Relaxed structures: ZrNi2In

Films of ZrNi2In with (110) faces were cut to different thicknesses. Each has the bulk's composition, and bare surfaces. The in-plane lattice was held at the bulk's, and all atoms relaxed.

The (110) surface of ZrNi2In (Fm-3m), 4.4 Å film, relaxed in r2SCAN (VASP):
8
Lattice="4.4342 0 0 0 6.2709 0 0 0 15.2031" pbc="T T F"
In 2.217 0 6.329
Zr 2.217 3.135 6.538
Ni 0 1.548 6.722
Ni 0 4.723 6.722
Ni 2.217 1.587 8.481
Ni 2.217 4.684 8.481
Zr 0 0 8.665
In 0 3.135 8.874

The (110) surface of ZrNi2In (Fm-3m), 4.4 Å film, relaxed in PBEsol (VASP):
8
Lattice="4.4062 0 0 0 6.2313 0 0 0 15.2031" pbc="T T F"
In 2.203 0 6.325
Zr 2.203 3.116 6.558
Ni 0 1.557 6.723
Ni 0 4.675 6.723
Ni 2.203 1.559 8.48
Ni 2.203 4.672 8.48
Zr 0 0 8.645
In 0 3.116 8.878

The (110) surface of ZrNi2In (Fm-3m), 6.6 Å film, relaxed in r2SCAN (VASP):
12
Lattice="4.4342 0 0 0 6.2709 0 0 0 17.4062" pbc="T T F"
In 2.217 0 6.43
Zr 2.217 3.135 6.495
Ni 0 1.527 6.641
Ni 0 4.744 6.641
Zr 0 0 8.703
Ni 2.217 1.694 8.703
In 0 3.135 8.703
Ni 2.217 4.577 8.703
Ni 0 1.527 10.765
Ni 0 4.744 10.765
Zr 2.217 3.135 10.911
In 2.217 0 10.976

The (110) surface of ZrNi2In (Fm-3m), 6.6 Å film, relaxed in PBEsol (VASP):
12
Lattice="4.4062 0 0 0 6.2313 0 0 0 17.4062" pbc="T T F"
In 2.203 0 6.447
Zr 2.203 3.116 6.507
Ni 0 1.518 6.646
Ni 0 4.714 6.646
Zr 0 0 8.703
Ni 2.203 1.683 8.703
In 0 3.116 8.703
Ni 2.203 4.549 8.703
Ni 0 1.518 10.76
Ni 0 4.714 10.76
Zr 2.203 3.116 10.9
In 2.203 0 10.959

The (110) surface of ZrNi2In (Fm-3m), 8.8 Å film, relaxed in r2SCAN (VASP):
16
Lattice="4.4342 0 0 0 6.2709 0 0 0 19.6092" pbc="T T F"
In 2.217 0 6.371
Zr 2.217 3.135 6.453
Ni 0 1.556 6.675
Ni 0 4.715 6.675
Ni 2.217 1.653 8.57
Ni 2.217 4.618 8.57
Zr 0 0 8.694
In 0 3.135 8.787
In 2.217 0 10.822
Zr 2.217 3.135 10.916
Ni 0 1.482 11.039
Ni 0 4.788 11.039
Ni 2.217 1.58 12.934
Ni 2.217 4.691 12.934
Zr 0 0 13.156
In 0 3.135 13.238

The (110) surface of ZrNi2In (Fm-3m), 8.8 Å film, relaxed in PBEsol (VASP):
16
Lattice="4.4062 0 0 0 6.2313 0 0 0 19.6092" pbc="T T F"
In 2.203 0 6.396
Zr 2.203 3.116 6.469
Ni 0 1.555 6.694
Ni 0 4.676 6.694
Ni 2.203 1.645 8.575
Ni 2.203 4.586 8.575
Zr 0 0 8.696
In 0 3.116 8.807
In 2.203 0 10.803
Zr 2.203 3.116 10.913
Ni 0 1.471 11.035
Ni 0 4.761 11.035
Ni 2.203 1.56 12.915
Ni 2.203 4.671 12.915
Zr 0 0 13.14
In 0 3.116 13.213
